Relaxed structures: InGaPSb

The amount of Si in strained InGaPSb was varied, by putting it in place of one P atom in cells of 36 and 16 atoms. In each cell the atoms and the lattice normal to the strained plane relaxed.

Si substituting for P in InGaPSb (P3m1), under +2% of biaxial strain in the (0001) plane (on the ordered crystal's own axes), 25% Si, relaxed in PBE:
16
Lattice="-4.3586 0.0015 -7.19 4.3586 0.0015 -7.19 4.3586 -7.5493 0.0015" pbc="T T T"
Si 4.359 -5.039 -11.581
P 2.153 -1.264 -11.567
Ga 2.214 -3.785 -10.982
Ga 4.359 -7.512 -10.947
Sb 2.154 -3.762 -8.257
Sb 0 -0.022 -8.206
In 0 -5.04 -6.97
In 4.359 -5.015 -6.988
In -2.196 -1.262 -6.956
In 2.196 -1.262 -6.956
P 4.359 -5.01 -4.394
P 2.205 -1.265 -4.377
Ga 2.144 -3.786 -3.792
Ga 0 -0.005 -3.788
Sb 4.359 -7.547 -1.067
Sb 2.204 -3.763 -1.067
